Computed properties of Eu2Rh4Si3As (Amm2)

Eu2Rh4Si3As was derived from EuRh2As2 (I4/mmm) by replacing 75% of the As by Si in an ordered pattern.

The geometry is from PBEsol (VASP, 500 eV cutoff) under symmetry constraints. Single-point runs followed with SCAN (VASP). Values from the machine-learned potential MACE-MPA-0 follow a separate relaxation.

Computing times, on virtual CPUs of a shared Intel Xeon server
Method | k-points | One run
PBEsol (VASP) | 6×5×6 | 7.5 min on 16 CPUs
SCAN (VASP) | 6×5×6 | 69 min on 4 CPUs
MACE-MPA-0 | n/a | under 1 s on 1 CPU
One run is the wall time to compute the 10-atom cell from scratch, at fixed geometry with those k-points, plus any analysis of its bands, orbitals and charges, which differs between methods.

PBEsol: Without U the 4f levels lie too near the Fermi level. SCAN: Without U the 4f levels lie too near the Fermi level. The density of states is a broadened average over interpolated bands, and can be 20% or more from the value at the Fermi level itself. The spins were started parallel, and another order may lie lower.

The crystal is orthorhombic (Amm2). Its primitive cell in extended XYZ format, in Å:
10
Lattice="4.0563 4.0563 0 4.0575 -4.0575 0 2.0281 2.0281 -5.1009" pbc="T T T"
Si 4.057 -0.001 -3.736
Si 4.056 4.056 -3.873
Si 2.028 2.028 -1.326
As 6.085 2.028 -1.159
Rh 6.067 4.051 -2.576
Rh 6.103 0.004 -2.576
Rh 4.061 2.045 -2.576
Rh 8.109 2.01 -2.576
Eu 2.028 2.028 -5.074
Eu 4.057 -0.001 -0.032

Property | PBEsol | MACE-MPA-0 | SCAN
Formation energy (eV/atom) | −1.042 | −0.984 | n/a
Spin moment per atom (μB) | 1.37 | n/a | 1.39
Volume per atom (Å³) | 16.79 | 17.79 | n/a
Bulk modulus (GPa) | n/a | 93 | n/a
Density of states within 0.4 eV of E_F (states/eV per atom) | 1.51 | n/a | 1.24

It has no band gap in PBEsol, and the states at the Fermi level are mainly Eu f.

At 0 K, MACE-MPA-0 finds no imaginary vibration in a supercell of 80 atoms. Its PBEsol energy of mixing from EuRh2As2 and EuRh2Si2 in the I4/mmm structure is −18 meV/atom.